Relaxed structures: Au3Ag3Sn2

Hydrostatic pressure was applied to Au3Ag3Sn2. The atoms and the lattice relaxed at each pressure.

Au3Ag3Sn2 (Pmm2), at 2.5 GPa, relaxed in PBEsol (VASP):
{"group": "Pmm2", "cell": {"a": 2.999, "b": 9.323, "c": 5.263}, "sites": [["Ag", "1d", 0.5, 0.5, 0.4999], ["Ag", "2h", 0.5, 0.2635, 0.8315], ["Au", "1b", 0, 0.5, 0.0051], ["Au", "2g", 0, 0.2585, 0.3327], ["Sn", "1a", 0, 0, 0.0006], ["Sn", "1c", 0.5, 0, 0.4995]]}

Au3Ag3Sn2 (Pmm2), at 5 GPa, relaxed in PBEsol (VASP):
{"group": "Pmm2", "cell": {"a": 2.978, "b": 9.267, "c": 5.227}, "sites": [["Ag", "1d", 0.5, 0.5, 0.5008], ["Ag", "2h", 0.5, 0.2625, 0.8314], ["Au", "1b", 0, 0.5, 0.0044], ["Au", "2g", 0, 0.2581, 0.3326], ["Sn", "1a", 0, 0, 0.0005], ["Sn", "1c", 0.5, 0, 0.4997]]}

Au3Ag3Sn2 (Pmm2), at 10 GPa, relaxed in PBEsol (VASP):
{"group": "Pmm2", "cell": {"a": 2.942, "b": 9.175, "c": 5.162}, "sites": [["Ag", "1d", 0.5, 0.5, 0.5019], ["Ag", "2h", 0.5, 0.2609, 0.8312], ["Au", "1b", 0, 0.5, 0.0033], ["Au", "2g", 0, 0.2576, 0.3326], ["Sn", "1a", 0, 0, 0.0005], ["Sn", "1c", 0.5, 0, 0.5001]]}
